Tetragonal BaSrCa2Sb2O from first principles

The starting structure is a calculated one from the Open Quantum Materials Database.

Method
r2SCAN: meta-GGA DFT (our DFT code), gave the structure
HSE06: hybrid DFT (our DFT code), at the r2SCAN geometry
PBEsol: plane-wave DFT (our DFT code), relaxed for itself
MACE-MPA-0: machine-learned potential, relaxed for itself

Computing times, on virtual CPUs of a shared AMD EPYC server
Method | k-points | One run
r2SCAN (our DFT code) | 5×5×5 | 58 s on 1 CPU
r2SCAN (VASP) | 5×5×5 | not given
PBEsol (our DFT code) | 5×5×5 | 30 s on 1 CPU
MS0 (VASP) | 5×5×5 | not given
r2SCAN+rVV10 (our DFT code) | 5×5×5 | 30 s on 1 CPU
HSE06 (our DFT code) | 3×3×3 | 41 s on 1 CPU
HISS (our DFT code) | 3×3×3 | 51 s on 1 CPU
MACE-MPA-0 | n/a | under 1 s on 1 CPU
One run is the wall time to compute the 7-atom cell from scratch, at fixed geometry with those k-points, plus any analysis of its bands, orbitals and charges, which differs between methods.

Spin-orbit coupling is left out of the properties listed below, though the crystal holds Sb.

Structure
The crystal is tetragonal, I4mm (No. 107), with a = 4.842 Å, c = 17.464 Å. Its sites are O 2a (0, 0, 0.8191); Ca 4b (0, 1/2, 0.3271); Sr 2a (0, 0, 0.6697); Sb 2a (0, 0, 0.4571), 2a (0, 0, 0.1988); Ba 2a (0, 0, 0.9993). Sr has 1 O at 2.61 and 5 Sb at 3.46 to 3.71 Å.

Properties
Property | r2SCAN | HSE06 | PBEsol | MACE-MPA-0
Band gap (eV) | 1.00 | 1.27 | 0.53 | n/a
Formation energy (eV/atom) | −1.897 | n/a | −1.703 | −1.693
Volume per atom (Å³) | 29.25 | n/a | 28.23 | 29.54
Bulk modulus (GPa) | n/a | n/a | 45 | 43
Harmonic-mean electron mass (m_e) | 0.209 | n/a | 0.141 | n/a
Harmonic-mean hole mass (m_e) | 0.27 | n/a | 0.19 | n/a
Shear modulus (GPa) | n/a | n/a | 29 | 28
Debye temperature from elasticity (K) | n/a | n/a | 270 | 263
Highest TO phonon at Γ (cm⁻¹) | n/a | n/a | 294 | 284

In r2SCAN the gap is direct; the valence edge is mainly Sb p.

Stability
At 0 K, PBEsol finds no imaginary vibration at the zone centre.